Orthorhombic YTiPd6 from first principles

YTiPd6 was modelled from YTiAu6 (Pmm2) by replacing Au by Pd.

How was it computed?
Our DFT code relaxed the cell in r2SCAN, with our DFT code's soft PAW datasets, plane waves to 500 eV, Gaussian smearing of 0.1 eV. That geometry also served for the hybrid HSE06 (our DFT code). A copy was also relaxed with PBEsol (our DFT code) and the machine-learned potential SevenNet-l3i5.

Computing times, on virtual CPUs of a shared AMD EPYC server
Method | k-points | One run
r2SCAN (our DFT code) | 8×6×8 | 2.4 min on 1 CPU
r2SCAN (GPAW) | 8×6×8 | not given
PBEsol (our DFT code) | 8×6×8 | 81 s on 1 CPU
r2SCAN+SOC (our DFT code) | 8×6×8 | 4.1 min on 2 CPUs
mBEEF (VASP) | 8×6×8 | not given
HSE06 (our DFT code) | 7×5×7 | 2.6 min on 6 CPUs
SevenNet-l3i5 | n/a | under 1 s on 1 CPU
One run is the wall time to compute the 8-atom cell from scratch, at fixed geometry with those k-points, plus any analysis of its bands, orbitals and charges, which differs between methods.

HSE06 tends to make a metal's bands too wide and its moments too large, so a GGA is often nearer to measurement. The density of states is a broadened average over interpolated bands, and can be 20% or more from the value at the Fermi level itself.

Where are the atoms?
The crystal is orthorhombic (Pmm2). Its primitive cell in POSCAR format:
YTiPd6
1.0
4.4999 0 0
0 5.7415 0
0 0 4.9942
Ti Y Pd
1 1 6
Direct
0.5 0.5 0.3271
0 0 0.9992
0 0.5 0.0011
0.5 0 0.3592
0 0.2603 0.4928
0 0.7397 0.4928
0.5 0.2646 0.8278
0.5 0.7354 0.8278

What does the calculation predict?
Property | r2SCAN | HSE06 | PBEsol | SevenNet-l3i5
Formation energy (eV/atom) | −0.698 | n/a | −0.682 | −0.690
Volume per atom (Å³) | 16.13 | n/a | 15.73 | 16.66
Bulk modulus (GPa) | n/a | n/a | 166 | 148
Density of states at E_F (states/eV per atom) | 0.38 | 0.29 | 0.39 | n/a
Shear modulus (GPa) | n/a | n/a | 56 | 36
Debye temperature from elasticity (K) | n/a | n/a | 312 | 254
Highest phonon at Γ (cm⁻¹) | n/a | n/a | 213 | 200

It has no band gap in r2SCAN, and the states at the Fermi level are mainly Ti d and Pd d. It has none in HSE06 either.

What is known of its stability?
At 0 K, PBEsol finds no imaginary vibration at the zone centre.